Relaxed structures: Na2BrF

In Na2BrF, one Br atom in 8 was replaced by O, S or Cl. All runs used one cell of 32 atoms, in which the atoms and the lattice relaxed.

Na2BrF (P4/mmm), relaxed in PBE (GPAW):
{"group": "P4/mmm", "cell": {"a": 3.935, "c": 5.49}, "sites": [["Br", "1b", 0, 0, 0.5], ["F", "1c", 0.5, 0.5, 0], ["Na", "1a", 0, 0, 0], ["Na", "1d", 0.5, 0.5, 0.5]]}

O substituting for Br in Na2BrF (P4/mmm), 1 in 8, spin-polarized, relaxed in PBE (GPAW):
{"group": "I4/mmm", "cell": {"a": 10.949, "c": 10.832}, "sites": [["Br", "2b", 0, 0, 0.5], ["Br", "4c", 0, 0.5, 0], ["Br", "8h", 0.2494, 0.2494, 0], ["F", "16n", 0, 0.2423, 0.2374], ["Na", "4d", 0, 0.5, 0.25], ["Na", "4e", 0, 0, 0.2275], ["Na", "8f", 0.25, 0.25, 0.25], ["Na", "8i", 0, 0.2278, 0], ["Na", "8j", 0, 0.2494, 0.5], ["O", "2a", 0, 0, 0]]}

S substituting for Br in Na2BrF (P4/mmm), 1 in 8, spin-polarized, relaxed in PBE (GPAW):
{"group": "I4/mmm", "cell": {"a": 11.087, "c": 10.96}, "sites": [["Br", "2b", 0, 0, 0.5], ["Br", "4c", 0, 0.5, 0], ["Br", "8h", 0.2484, 0.2484, 0], ["F", "16n", 0, 0.2518, 0.2537], ["Na", "4d", 0, 0.5, 0.25], ["Na", "4e", 0, 0, 0.2465], ["Na", "8f", 0.25, 0.25, 0.25], ["Na", "8i", 0, 0.2479, 0], ["Na", "8j", 0, 0.2504, 0.5], ["S", "2a", 0, 0, 0]]}

Cl substituting for Br in Na2BrF (P4/mmm), 1 in 8, relaxed in PBE (GPAW):
{"group": "I4/mmm", "cell": {"a": 11.067, "c": 10.927}, "sites": [["Br", "2b", 0, 0, 0.5], ["Br", "4c", 0, 0.5, 0], ["Br", "8h", 0.25, 0.25, 0.5], ["Cl", "2a", 0, 0, 0], ["F", "16n", 0, 0.2472, 0.2452], ["Na", "4d", 0, 0.5, 0.25], ["Na", "4e", 0, 0, 0.244], ["Na", "8f", 0.25, 0.25, 0.25], ["Na", "8i", 0, 0.2437, 0], ["Na", "8j", 0, 0.2497, 0.5]]}
